Computed properties of Na2LiCu3Si6 (R32)

Na2LiCu3Si6 was derived from LiAuC2 (P-6m2) by replacing 66.7% of the Li by Na in an ordered pattern, then replacing Au by Cu, then replacing C by Si.

How was it computed?
VASP relaxed the cell in r2SCAN, with PBE PAW potentials (Li_sv, Na_pv, Si, Cu), a 520 eV cutoff, Gaussian smearing of 0.1 eV. That geometry also served for the hybrid HSE06 (VASP). A copy was also relaxed with the machine-learned potential PET-OMat-S.

Computing times, on virtual CPUs of a shared Intel Xeon server
Method | k-points | One run
r2SCAN (VASP) | 4×4×4 | not given
r2SCAN (GPAW) | 4×4×4 | 2.4 min on 4 CPUs
mTASK (VASP) | 4×4×4 | not given
HSE06 (VASP) | 6×6×6 | not given
PET-OMat-S | n/a | under 1 s on 1 CPU
One run is the wall time to compute the 12-atom cell from scratch, at fixed geometry with those k-points, plus any analysis of its bands, orbitals and charges, which differs between methods. HSE06 (VASP) takes its exact exchange from every second k-point along each axis.

An atom moved by 2.9 Å as the cell relaxed, so its bonds may not be those that it was built with. The cell's proportions changed by 39% as it relaxed. A machine-learned potential finds that this structure, once disturbed, distorts and gains at least 81 meV per atom. HSE06 tends to make a metal's bands too wide and its moments too large, so a GGA is often nearer to measurement. The density of states is a broadened average over interpolated bands, and can be 20% or more from the value at the Fermi level itself.

Where are the atoms?
The crystal is trigonal (R32). Its primitive cell in fractional coordinates:
a, b, c = 7.515, 7.515, 7.515 Å; α, β, γ = 54.02°, 54.02°, 54.02°
Li 0 0 0
Na 0.2024 0.2024 0.2024
Na 0.7976 0.7976 0.7976
Si 0.4623 0.5365 0.1557
Si 0.5365 0.1557 0.4623
Si 0.1557 0.4623 0.5365
Si 0.5377 0.8443 0.4635
Si 0.8443 0.4635 0.5377
Si 0.4635 0.5377 0.8443
Cu 0.5 0.7167 0.2833
Cu 0.7167 0.2833 0.5
Cu 0.2833 0.5 0.7167

What is known of its stability?
At 0 K, PET-OMat-S finds it unstable, with imaginary vibration at the zone centre (down to 133i cm⁻¹). In r2SCAN it is unstable against its elements.

What does the calculation predict?
Formation energy (eV/atom): r2SCAN gives 0.226, PET-OMat-S gives 0.211
Volume per atom (Å³): r2SCAN gives 21.51, PET-OMat-S gives 21.81
Density of states within 0.4 eV of E_F (states/eV per atom): HSE06 gives 0.09

It has no band gap in r2SCAN. It has none in HSE06 either.